Relaxed structures: W2Mo5

Hydrostatic pressure was applied to W2Mo5. The atoms and the lattice relaxed at each pressure.

W2Mo5 (C2/m), relaxed in r2SCAN (VASP):
{"group": "C2/m", "cell": {"a": 9.496, "b": 4.462, "c": 5.239, "beta": 95.7}, "sites": [["Mo", "2a", 0, 0, 0], ["Mo", "4i", 0.1428, 0, 0.5718], ["Mo", "4i", 0.2145, 0.5, 0.8564], ["W", "4i", 0.0713, 0.5, 0.2852]]}

W2Mo5 (C2/m), at 2.5 GPa, relaxed in r2SCAN (VASP):
{"group": "C2/m", "cell": {"a": 9.47, "b": 4.449, "c": 5.223, "beta": 95.7}, "sites": [["Mo", "2a", 0, 0, 0], ["Mo", "4i", 0.1428, 0, 0.5719], ["Mo", "4i", 0.2145, 0.5, 0.8564], ["W", "4i", 0.0713, 0.5, 0.2852]]}

W2Mo5 (C2/m), at 2.5 GPa, relaxed in PBEsol (VASP):
{"group": "C2/m", "cell": {"a": 9.394, "b": 4.423, "c": 5.19, "beta": 95.7}, "sites": [["Mo", "2a", 0, 0, 0], ["Mo", "4i", 0.1429, 0, 0.5719], ["Mo", "4i", 0.2145, 0.5, 0.8564], ["W", "4i", 0.0714, 0.5, 0.2851]]}

W2Mo5 (C2/m), at 5 GPa, relaxed in r2SCAN (VASP):
{"group": "C2/m", "cell": {"a": 9.443, "b": 4.437, "c": 5.209, "beta": 95.7}, "sites": [["Mo", "2a", 0, 0, 0], ["Mo", "4i", 0.1428, 0, 0.5719], ["Mo", "4i", 0.2146, 0.5, 0.8563], ["W", "4i", 0.0714, 0.5, 0.2852]]}

W2Mo5 (C2/m), at 5 GPa, relaxed in PBEsol (VASP):
{"group": "C2/m", "cell": {"a": 9.366, "b": 4.412, "c": 5.176, "beta": 95.7}, "sites": [["Mo", "2a", 0, 0, 0], ["Mo", "4i", 0.1429, 0, 0.572], ["Mo", "4i", 0.2145, 0.5, 0.8564], ["W", "4i", 0.0714, 0.5, 0.2851]]}

W2Mo5 (C2/m), at 7.5 GPa, relaxed in r2SCAN (VASP):
{"group": "C2/m", "cell": {"a": 9.418, "b": 4.425, "c": 5.195, "beta": 95.7}, "sites": [["Mo", "2a", 0, 0, 0], ["Mo", "4i", 0.1428, 0, 0.572], ["Mo", "4i", 0.2146, 0.5, 0.8563], ["W", "4i", 0.0714, 0.5, 0.2851]]}

W2Mo5 (C2/m), at 7.5 GPa, relaxed in PBEsol (VASP):
{"group": "C2/m", "cell": {"a": 9.34, "b": 4.401, "c": 5.163, "beta": 95.7}, "sites": [["Mo", "2a", 0, 0, 0], ["Mo", "4i", 0.1429, 0, 0.572], ["Mo", "4i", 0.2146, 0.5, 0.8563], ["W", "4i", 0.0714, 0.5, 0.2851]]}
